Relaxed structures: V2WMoSi8

In V2WMoSi8, one V atom in 4 (site 2 of 2) was replaced by Ti, Nb or Hf. All runs used one cell of 24 atoms, in which the atoms and the lattice relaxed.

V2WMoSi8 (P2/m), relaxed in r2SCAN:
{"group": "P2/m", "cell": {"a": 6.311, "b": 3.174, "c": 8.395, "beta": 112.04}, "sites": [["Mo", "1a", 0, 0, 0], ["Si", "2m", 0.1745, 0, 0.336], ["Si", "2m", 0.3392, 0, 0.6662], ["Si", "2n", 0.1736, 0.5, 0.8364], ["Si", "2n", 0.3377, 0.5, 0.1652], ["V", "1d", 0.5, 0, 0], ["V", "1h", 0.5, 0.5, 0.5], ["W", "1f", 0, 0.5, 0.5]]}

V2WMoSi8 (P2/m), relaxed in PBEsol:
{"group": "P2/m", "cell": {"a": 6.293, "b": 3.165, "c": 8.398, "beta": 111.97}, "sites": [["Mo", "1a", 0, 0, 0], ["Si", "2m", 0.1744, 0, 0.3357], ["Si", "2m", 0.3394, 0, 0.6662], ["Si", "2n", 0.1735, 0.5, 0.8363], ["Si", "2n", 0.3375, 0.5, 0.165], ["V", "1d", 0.5, 0, 0], ["V", "1h", 0.5, 0.5, 0.5], ["W", "1f", 0, 0.5, 0.5]]}

V2WMoSi8 (P2/m), relaxed in r2SCAN+SOC:
{"group": "P2/m", "cell": {"a": 6.311, "b": 3.174, "c": 8.393, "beta": 112.05}, "sites": [["Mo", "1a", 0, 0, 0], ["Si", "2m", 0.1746, 0, 0.336], ["Si", "2m", 0.3393, 0, 0.6662], ["Si", "2n", 0.1737, 0.5, 0.8364], ["Si", "2n", 0.3377, 0.5, 0.1651], ["V", "1d", 0.5, 0, 0], ["V", "1h", 0.5, 0.5, 0.5], ["W", "1f", 0, 0.5, 0.5]]}

Ti substituting for V (site 2 of 2) in V2WMoSi8 (P2/m), 1 in 4, relaxed in r2SCAN:
{"group": "C2/m", "cell": {"a": 12.685, "b": 6.356, "c": 8.449, "beta": 112.03}, "sites": [["Mo", "4i", 0.248, 0.5, 0.0001], ["Si", "4i", 0.0869, 0.5, 0.3356], ["Si", "4i", 0.0871, 0, 0.3356], ["Si", "4i", 0.1685, 0.5, 0.6627], ["Si", "4i", 0.1695, 0, 0.6634], ["Si", "8j", 0.0827, 0.2451, 0.8338], ["Si", "8j", 0.1662, 0.2456, 0.1679], ["Ti", "2b", 0, 0.5, 0], ["V", "2a", 0, 0, 0], ["V", "4f", 0.25, 0.25, 0.5], ["W", "4h", 0, 0.2492, 0.5]]}

Ti substituting for V (site 2 of 2) in V2WMoSi8 (P2/m), 1 in 4, relaxed in PBEsol:
{"group": "C2/m", "cell": {"a": 12.646, "b": 6.335, "c": 8.451, "beta": 111.96}, "sites": [["Mo", "4i", 0.2484, 0.5, 0], ["Si", "4i", 0.0868, 0.5, 0.3353], ["Si", "4i", 0.0871, 0, 0.3354], ["Si", "4i", 0.1686, 0.5, 0.6631], ["Si", "4i", 0.1696, 0, 0.6637], ["Si", "8j", 0.0826, 0.2458, 0.8341], ["Si", "8j", 0.1659, 0.2462, 0.1674], ["Ti", "2b", 0, 0.5, 0], ["V", "2a", 0, 0, 0], ["V", "4f", 0.25, 0.25, 0.5], ["W", "4h", 0, 0.2492, 0.5]]}

Ti substituting for V (site 2 of 2) in V2WMoSi8 (P2/m), 1 in 4, relaxed in r2SCAN+SOC:
{"group": "C2/m", "cell": {"a": 12.686, "b": 6.355, "c": 8.447, "beta": 112.04}, "sites": [["Mo", "4i", 0.248, 0.5, 0.0001], ["Si", "4i", 0.0869, 0.5, 0.3355], ["Si", "4i", 0.0872, 0, 0.3356], ["Si", "4i", 0.1685, 0.5, 0.6627], ["Si", "4i", 0.1696, 0, 0.6634], ["Si", "8j", 0.0826, 0.2452, 0.8338], ["Si", "8j", 0.1662, 0.2457, 0.1679], ["Ti", "2b", 0, 0.5, 0], ["V", "2a", 0, 0, 0], ["V", "4f", 0.25, 0.25, 0.5], ["W", "4h", 0, 0.2492, 0.5]]}

Nb substituting for V (site 2 of 2) in V2WMoSi8 (P2/m), 1 in 4, relaxed in r2SCAN:
{"group": "C2/m", "cell": {"a": 12.727, "b": 6.377, "c": 8.459, "beta": 112.11}, "sites": [["Mo", "4i", 0.2494, 0.5, 0.9999], ["Nb", "2b", 0, 0.5, 0], ["Si", "4i", 0.0867, 0, 0.3349], ["Si", "4i", 0.0878, 0.5, 0.3382], ["Si", "4i", 0.1675, 0.5, 0.6625], ["Si", "4i", 0.17, 0, 0.6622], ["Si", "8j", 0.0836, 0.2441, 0.8335], ["Si", "8j", 0.1672, 0.2447, 0.1683], ["V", "2a", 0, 0, 0], ["V", "4f", 0.25, 0.25, 0.5], ["W", "4h", 0, 0.2487, 0.5]]}

Nb substituting for V (site 2 of 2) in V2WMoSi8 (P2/m), 1 in 4, relaxed in PBEsol:
{"group": "C2/m", "cell": {"a": 12.688, "b": 6.355, "c": 8.461, "beta": 112.04}, "sites": [["Mo", "4i", 0.2495, 0.5, 0.9999], ["Nb", "2b", 0, 0.5, 0], ["Si", "4i", 0.0867, 0, 0.3348], ["Si", "4i", 0.0877, 0.5, 0.3378], ["Si", "4i", 0.1675, 0.5, 0.6628], ["Si", "4i", 0.1701, 0, 0.6625], ["Si", "8j", 0.0835, 0.2444, 0.8336], ["Si", "8j", 0.167, 0.245, 0.1681], ["V", "2a", 0, 0, 0], ["V", "4f", 0.25, 0.25, 0.5], ["W", "4h", 0, 0.2487, 0.5]]}

Nb substituting for V (site 2 of 2) in V2WMoSi8 (P2/m), 1 in 4, relaxed in r2SCAN+SOC:
{"group": "C2/m", "cell": {"a": 12.727, "b": 6.377, "c": 8.457, "beta": 112.12}, "sites": [["Mo", "4i", 0.2494, 0.5, 0.9999], ["Nb", "2b", 0, 0.5, 0], ["Si", "4i", 0.0867, 0, 0.3349], ["Si", "4i", 0.0878, 0.5, 0.3382], ["Si", "4i", 0.1675, 0.5, 0.6625], ["Si", "4i", 0.17, 0, 0.6622], ["Si", "8j", 0.0836, 0.2441, 0.8336], ["Si", "8j", 0.1671, 0.2447, 0.1683], ["V", "2a", 0, 0, 0], ["V", "4f", 0.25, 0.25, 0.5], ["W", "4h", 0, 0.2487, 0.5]]}

Hf substituting for V (site 2 of 2) in V2WMoSi8 (P2/m), 1 in 4, relaxed in r2SCAN:
{"group": "C2/m", "cell": {"a": 12.777, "b": 6.386, "c": 8.505, "beta": 112.01}, "sites": [["Hf", "2b", 0, 0.5, 0], ["Mo", "4i", 0.2472, 0.5, 0], ["Si", "4i", 0.0873, 0, 0.3368], ["Si", "4i", 0.0882, 0.5, 0.3402], ["Si", "4i", 0.1667, 0.5, 0.6612], ["Si", "4i", 0.1702, 0, 0.6615], ["Si", "8j", 0.0845, 0.2393, 0.831], ["Si", "8j", 0.1695, 0.2404, 0.1712], ["V", "2a", 0, 0, 0], ["V", "4f", 0.25, 0.25, 0.5], ["W", "4h", 0, 0.2481, 0.5]]}

Hf substituting for V (site 2 of 2) in V2WMoSi8 (P2/m), 1 in 4, relaxed in PBEsol:
{"group": "C2/m", "cell": {"a": 12.737, "b": 6.364, "c": 8.506, "beta": 111.94}, "sites": [["Hf", "2b", 0, 0.5, 0], ["Mo", "4i", 0.2476, 0.5, 0], ["Si", "4i", 0.0872, 0, 0.3365], ["Si", "4i", 0.0881, 0.5, 0.3397], ["Si", "4i", 0.1668, 0.5, 0.6616], ["Si", "4i", 0.1704, 0, 0.6618], ["Si", "8j", 0.0844, 0.24, 0.8313], ["Si", "8j", 0.1692, 0.2411, 0.1707], ["V", "2a", 0, 0, 0], ["V", "4f", 0.25, 0.25, 0.5], ["W", "4h", 0, 0.248, 0.5]]}

Hf substituting for V (site 2 of 2) in V2WMoSi8 (P2/m), 1 in 4, relaxed in r2SCAN+SOC:
{"group": "C2/m", "cell": {"a": 12.774, "b": 6.386, "c": 8.503, "beta": 112.01}, "sites": [["Hf", "2b", 0, 0.5, 0], ["Mo", "4i", 0.2472, 0.5, 0], ["Si", "4i", 0.0873, 0, 0.3368], ["Si", "4i", 0.0882, 0.5, 0.3402], ["Si", "4i", 0.1668, 0.5, 0.6612], ["Si", "4i", 0.1702, 0, 0.6615], ["Si", "8j", 0.0845, 0.2394, 0.831], ["Si", "8j", 0.1695, 0.2405, 0.1712], ["V", "2a", 0, 0, 0], ["V", "4f", 0.25, 0.25, 0.5], ["W", "4h", 0, 0.2481, 0.5]]}
